Relaxed structures: Pb3SiS8

Biaxial strain was applied to Pb3SiS8 in the (0001) plane. Positive strain is tensile. The atoms and the rest of the lattice relaxed, so that the only stress is the imposed one.

Pb3SiS8 (R-3m), -0.8% biaxial strain in the (0001) plane, relaxed in LDA (Quantum ESPRESSO):
{"group": "R-3m", "cell": {"a": 7.531, "c": 16.832}, "sites": [["Pb", "9e", 0, 0.5, 0], ["S", "6c", 0, 0, 0.242], ["S", "18h", 0.0273, 0.5137, 0.2352], ["Si", "3b", 0, 0, 0.5]]}

Pb3SiS8 (R-3m), +0.8% biaxial strain in the (0001) plane, relaxed in LDA (Quantum ESPRESSO):
{"group": "R-3m", "cell": {"a": 7.652, "c": 16.679}, "sites": [["Pb", "9e", 0, 0.5, 0], ["S", "6c", 0, 0, 0.2425], ["S", "18h", 0.0319, 0.5159, 0.2352], ["Si", "3b", 0, 0, 0.5]]}

Pb3SiS8 (R-3m), +1.6% biaxial strain in the (0001) plane, relaxed in LDA (Quantum ESPRESSO):
{"group": "R-3m", "cell": {"a": 7.713, "c": 16.603}, "sites": [["Pb", "9e", 0, 0.5, 0], ["S", "6c", 0, 0, 0.2427], ["S", "18h", 0.0341, 0.5171, 0.2352], ["Si", "3b", 0, 0, 0.5]]}

Pb3SiS8 (R-3m), +1.6% biaxial strain in the (0001) plane, other dimensions held, relaxed in LDA (Quantum ESPRESSO):
{"group": "R-3m", "cell": {"a": 7.713, "c": 16.755}, "sites": [["Pb", "9e", 0, 0.5, 0], ["S", "6c", 0, 0, 0.2436], ["S", "18h", 0.0347, 0.5173, 0.2353], ["Si", "3b", 0, 0, 0.5]]}
